Relaxed structures: In2AlPSb2

In In2AlPSb2, every P atom was replaced by N or As. Each began in the structure of In2AlPSb2, and the atoms and the lattice relaxed within its symmetry.

In2AlAsSb2 (F222), unstable to distortion according to a learned potential, relaxed in PBEsol (VASP):
{"group": "F222", "cell": {"a": 3.082, "b": 7.838, "c": 23.821}, "sites": [["Al", "4d", 0.25, 0.25, 0.75], ["As", "4b", 0, 0, 0.5], ["In", "8h", 0.25, 0.25, 0.0787], ["Sb", "8g", 0, 0, 0.173]]}

In2AlAsSb2 (F222), held on the lattice of In2AlPSb2, relaxed in PBEsol (VASP):
{"group": "F222", "cell": {"a": 3.111, "b": 7.68, "c": 23.373}, "sites": [["Al", "4d", 0.25, 0.25, 0.75], ["As", "4b", 0, 0, 0.5], ["In", "8h", 0.25, 0.25, 0.0788], ["Sb", "8g", 0, 0, 0.1722]]}
